Mo4S5SeTe2 (P3m1)

The starting structure is that of MoS2 (P6_3/mmc), with 1/4 of the S replaced by Te and 1/8 of the S replaced by Se in one ordered arrangement.

How was it computed?
rev-vdW-DF2: plane-wave DFT (VASP), gave the structure

Computing times, on virtual CPUs of a shared server
Method | k-points | One run
rev-vdW-DF2 (VASP) | 10×10×1 | not given
SCAN (GPAW) | 10×10×1 | 6.7 min on 4 CPUs
One run is the wall time to compute the 12-atom cell from scratch, at fixed geometry with those k-points, plus any analysis of its bands, orbitals and charges, which differs between methods.

The formation energy's elemental references include the S8 molecule.

What does the calculation predict?
Property | rev-vdW-DF2
Formation energy (eV/atom) | −0.748
Volume per atom (Å³) | 19.84

It has no band gap in rev-vdW-DF2.

Where are the atoms?
data_Mo4S5SeTe2
_symmetry_space_group_name_H-M 'P3m1'
_symmetry_Int_Tables_number 156
_cell_length_a 3.273
_cell_length_b 3.273
_cell_length_c 25.667
_cell_angle_alpha 90
_cell_angle_beta 90
_cell_angle_gamma 120
loop_
_atom_site_label
_atom_site_fract_x
_atom_site_fract_y
_atom_site_fract_z
S1 0.6667 0.3333 0.3007
S2 0 0 0.1848
S3 0 0 0.0652
S4 0.6667 0.3333 0.9481
S5 0 0 0.5593
Se1 0.6667 0.3333 0.8226
Mo1 0.6667 0.3333 0.1249
Mo2 0 0 0.3591
Mo3 0.6667 0.3333 0.618
Mo4 0 0 0.8887
Te1 0.6667 0.3333 0.435
Te2 0 0 0.6938